Crystal record: Ga7PSb6 (I-4m2)

Ga7PSb6 was built from Al7PSb6 (I-4m2; itself made from AlSb by substitution) by replacing Al by Ga.

The geometry is from r2SCAN (our DFT code, 500 eV cutoff) under symmetry constraints. Single-point runs followed with the hybrid HSE06 (VASP).

Computing times, on virtual CPUs of a shared AMD EPYC server
Method | k-points | One run
r2SCAN (our DFT code) | 6×6×6 | 2.9 min on 1 CPU
HSE06 (VASP) | 3×3×3 | not given
HSEsol (our DFT code) | 3×3×3 | 62 s on 2 CPUs
One run is the wall time to compute the 14-atom cell from scratch, at fixed geometry with those k-points, plus any analysis of its bands, orbitals and charges, which differs between methods.

Spin-orbit coupling is left out of the properties listed below, though the crystal holds Sb. The formation energy's elemental references include orthorhombic P. For the thermal conductivity, force constants were fitted to randomly displaced supercells, with k-meshes of their own, for the phonons' Boltzmann equation with three-phonon, four-phonon and isotope scattering. The crystal is perfect, ordered and at its 0 K volume, and conduction and scattering by electrons are left out. With r2SCAN or PBEsol, half of about 90 measured crystals came within a fifth and nine in ten within a factor of 2, not counting the softest and most anharmonic, for which no value is given. Where a gap was too narrow for Born charges, long-range dipole forces are left out, which in tests changed a value by up to about 10%. A random alloy can conduct several times less than an ordered one, and tens of times less if its masses differ widely. A learned potential lacks long-range dipole forces, and is typically 10 to 25% from DFT.

The crystal is tetragonal (I-4m2). Its primitive cell in extended XYZ format, in Å:
14
Lattice="0 -4.2737 0 -4.2737 0 0 2.1369 -2.1369 -21.0732" pbc="T T T"
Ga 0 -4.274 -17.974
Ga 0 0 0
Ga -2.137 -2.137 -3.099
Ga 0 -4.274 -6.197
Ga -2.137 -2.137 -9.284
Ga 0 -4.274 -11.789
Ga -2.137 -2.137 -14.876
P -2.137 -4.274 -10.537
Sb 0 -2.137 -19.524
Sb 0 -2.137 -1.549
Sb -2.137 -4.274 -4.647
Sb 0 -2.137 -7.74
Sb 0 -2.137 -13.334
Sb -2.137 -4.274 -16.426

Property | r2SCAN | HSE06
Band gap (eV) | 0.42 | 0.80
Formation energy (eV/atom) | −0.239 | n/a
Volume per atom (Å³) | 27.49 | n/a
Mean lattice thermal conductivity at 300 K (W/(m K)) | 18.1 | n/a

In r2SCAN the gap is direct; the valence edge is mainly Sb p; the conduction edge is mainly Ga s and Sb s. SOGGA11 in the program VASP disagrees on the formation energy, giving −0.020 eV/atom. All-electron LDA (VWN) in the program FLEUR disagrees on the band gap, giving 0.00 eV.

At 0 K, r2SCAN finds no imaginary vibration at the zone centre.